Relaxed structures: Ga3AlAsSb2P

In Ga3AlAsSb2P, every Al atom was replaced by B or In. Each began in the structure of Ga3AlAsSb2P, and the atoms and the lattice relaxed within its symmetry.

Ga3AlAsSb2P (Pm), relaxed in r2SCAN (our DFT code):
{"group": "Pm", "cell": {"a": 5.831, "b": 4.136, "c": 8.288, "beta": 90.14}, "sites": [["Al", "1b", 0.4859, 0.5, 0.0195], ["As", "1a", 0.249, 0, 0.0134], ["Ga", "1a", 0.0214, 0, 0.764], ["Ga", "1a", 0.9722, 0, 0.2387], ["Ga", "1b", 0.5229, 0.5, 0.4779], ["P", "1b", 0.7488, 0.5, 0.2404], ["Sb", "1a", 0.2507, 0, 0.4907], ["Sb", "1b", 0.7491, 0.5, 0.7554]]}

Ga3AlAsSb2P (Pm), relaxed in LDA (VASP):
{"group": "Pm", "cell": {"a": 5.773, "b": 4.095, "c": 8.202, "beta": 90.15}, "sites": [["Al", "1b", 0.4856, 0.5, 0.0197], ["As", "1a", 0.2475, 0, 0.0139], ["Ga", "1a", 0.0219, 0, 0.7635], ["Ga", "1a", 0.9713, 0, 0.2393], ["Ga", "1b", 0.5233, 0.5, 0.4775], ["P", "1b", 0.75, 0.5, 0.2409], ["Sb", "1a", 0.2511, 0, 0.4904], ["Sb", "1b", 0.7493, 0.5, 0.7547]]}

Ga3AlAsSb2P (Pm), relaxed in r2SCAN+SOC (our DFT code):
{"group": "Pm", "cell": {"a": 5.831, "b": 4.136, "c": 8.288, "beta": 90.13}, "sites": [["Al", "1b", 0.4859, 0.5, 0.0195], ["As", "1a", 0.249, 0, 0.0134], ["Ga", "1a", 0.0214, 0, 0.764], ["Ga", "1a", 0.9723, 0, 0.2387], ["Ga", "1b", 0.5229, 0.5, 0.4779], ["P", "1b", 0.7488, 0.5, 0.2404], ["Sb", "1a", 0.2507, 0, 0.4907], ["Sb", "1b", 0.749, 0.5, 0.7555]]}

Ga3AlAsSb2P (Pm), relaxed in HSEsol (VASP):
{"group": "Pm", "cell": {"a": 5.785, "b": 4.104, "c": 8.223, "beta": 90.14}, "sites": [["Al", "1b", 0.4858, 0.5, 0.0193], ["As", "1a", 0.2483, 0, 0.0137], ["Ga", "1a", 0.0218, 0, 0.7639], ["Ga", "1a", 0.9719, 0, 0.2389], ["Ga", "1b", 0.5229, 0.5, 0.478], ["P", "1b", 0.7494, 0.5, 0.2406], ["Sb", "1a", 0.2507, 0, 0.4906], ["Sb", "1b", 0.7492, 0.5, 0.7551]]}

Ga3BAsSb2P (Pm), relaxed in PBEsol (our DFT code):
{"group": "Pm", "cell": {"a": 5.59, "b": 3.931, "c": 7.966, "beta": 90.16}, "sites": [["As", "1a", 0.3044, 0, 0.018], ["B", "1b", 0.5005, 0.5, 0.022], ["Ga", "1a", 0.0291, 0, 0.7842], ["Ga", "1a", 0.9681, 0, 0.2169], ["Ga", "1b", 0.5199, 0.5, 0.4759], ["P", "1b", 0.7261, 0.5, 0.2121], ["Sb", "1a", 0.2226, 0, 0.4904], ["Sb", "1b", 0.7293, 0.5, 0.7804]]}

Ga3BAsSb2P (Pm), relaxed in LDA (VASP):
{"group": "Pm", "cell": {"a": 5.547, "b": 3.904, "c": 7.908, "beta": 90.17}, "sites": [["As", "1a", 0.3031, 0, 0.018], ["B", "1b", 0.4996, 0.5, 0.0223], ["Ga", "1a", 0.0292, 0, 0.7835], ["Ga", "1a", 0.9679, 0, 0.2174], ["Ga", "1b", 0.5206, 0.5, 0.4761], ["P", "1b", 0.7264, 0.5, 0.2125], ["Sb", "1a", 0.2234, 0, 0.4902], ["Sb", "1b", 0.7299, 0.5, 0.7799]]}

Ga3BAsSb2P (Pm), relaxed in r2SCAN+SOC (our DFT code):
{"group": "Pm", "cell": {"a": 5.61, "b": 3.963, "c": 7.997, "beta": 90.19}, "sites": [["As", "1a", 0.2998, 0, 0.0167], ["B", "1b", 0.5029, 0.5, 0.0219], ["Ga", "1a", 0.0271, 0, 0.7821], ["Ga", "1a", 0.9686, 0, 0.2189], ["Ga", "1b", 0.5176, 0.5, 0.4766], ["P", "1b", 0.7265, 0.5, 0.2139], ["Sb", "1a", 0.2256, 0, 0.4904], ["Sb", "1b", 0.7319, 0.5, 0.7796]]}

Ga3BAsSb2P (Pm), relaxed in HSE06 (our DFT code):
{"group": "Pm", "cell": {"a": 5.617, "b": 3.956, "c": 7.995, "beta": 90.19}, "sites": [["As", "1a", 0.3014, 0, 0.0165], ["B", "1b", 0.5032, 0.5, 0.0214], ["Ga", "1a", 0.0267, 0, 0.7821], ["Ga", "1a", 0.9689, 0, 0.2185], ["Ga", "1b", 0.5174, 0.5, 0.477], ["P", "1b", 0.7261, 0.5, 0.2135], ["Sb", "1a", 0.2251, 0, 0.4903], ["Sb", "1b", 0.7313, 0.5, 0.7806]]}

Ga3InAsSb2P (Pm), relaxed in PBEsol (our DFT code):
{"group": "Pm", "cell": {"a": 5.936, "b": 4.191, "c": 8.396, "beta": 90.14}, "sites": [["As", "1a", 0.7787, 0, 0.012], ["Ga", "1a", 0.0274, 0, 0.2473], ["Ga", "1a", 0.9797, 0, 0.7572], ["Ga", "1b", 0.4766, 0.5, 0.4783], ["In", "1b", 0.5136, 0.5, 0.0179], ["P", "1b", 0.2403, 0.5, 0.2527], ["Sb", "1a", 0.7414, 0, 0.4904], ["Sb", "1b", 0.2423, 0.5, 0.7442]]}

Ga3InAsSb2P (Pm), relaxed in LDA (VASP):
{"group": "Pm", "cell": {"a": 5.885, "b": 4.156, "c": 8.325, "beta": 90.14}, "sites": [["As", "1a", 0.7787, 0, 0.012], ["Ga", "1a", 0.0276, 0, 0.2471], ["Ga", "1a", 0.9796, 0, 0.7571], ["Ga", "1b", 0.4766, 0.5, 0.4785], ["In", "1b", 0.5135, 0.5, 0.018], ["P", "1b", 0.2402, 0.5, 0.2528], ["Sb", "1a", 0.7414, 0, 0.4902], ["Sb", "1b", 0.2423, 0.5, 0.7444]]}

Ga3InAsSb2P (Pm), relaxed in r2SCAN+SOC (our DFT code):
{"group": "Pm", "cell": {"a": 5.956, "b": 4.205, "c": 8.422, "beta": 90.14}, "sites": [["As", "1a", 0.7791, 0, 0.0116], ["Ga", "1a", 0.0265, 0, 0.2471], ["Ga", "1a", 0.9802, 0, 0.7571], ["Ga", "1b", 0.4766, 0.5, 0.4787], ["In", "1b", 0.514, 0.5, 0.0176], ["P", "1b", 0.2408, 0.5, 0.2531], ["Sb", "1a", 0.741, 0, 0.4906], ["Sb", "1b", 0.2418, 0.5, 0.7443]]}

Ga3InAsSb2P (Pm), relaxed in HSE06 (our DFT code):
{"group": "Pm", "cell": {"a": 5.962, "b": 4.21, "c": 8.43, "beta": 90.15}, "sites": [["As", "1a", 0.7778, 0, 0.0115], ["Ga", "1a", 0.0263, 0, 0.247], ["Ga", "1a", 0.9805, 0, 0.7571], ["Ga", "1b", 0.477, 0.5, 0.479], ["In", "1b", 0.5136, 0.5, 0.0175], ["P", "1b", 0.2411, 0.5, 0.2527], ["Sb", "1a", 0.7414, 0, 0.4906], ["Sb", "1b", 0.2421, 0.5, 0.7446]]}
